Relaxed structures: CoSi

One point defect at a time was put into CoSi: Si vacancy; Co-on-Si antisite; Co vacancy. The perfect cell has 32 atoms. Its lattice was held, and the atoms relaxed.

A neutral Co-on-Si antisite in CoSi (P213), 32-atom cell, spin-polarized, relaxed in PBEsol (GPAW):
{"group": "R3", "cell": {"a": 12.442, "c": 7.619}, "sites": [["Co", "3a", 0, 0, 0.1589], ["Co", "3a", 0, 0, 0.8493], ["Co", "9b", 0.0003, 0.4996, 0.1452], ["Co", "9b", 0.0453, 0.7, 0.952], ["Co", "9b", 0.0497, 0.2061, 0.9543], ["Co", "9b", 0.1346, 0.0155, 0.6118], ["Co", "9b", 0.1536, 0.4515, 0.9499], ["Si", "9b", 0.0214, 0.8845, 0.3857], ["Si", "9b", 0.0218, 0.3861, 0.385], ["Si", "9b", 0.0304, 0.8171, 0.7231], ["Si", "9b", 0.1658, 0.8314, 0.1766], ["Si", "9b", 0.1914, 0.7178, 0.7137]]}
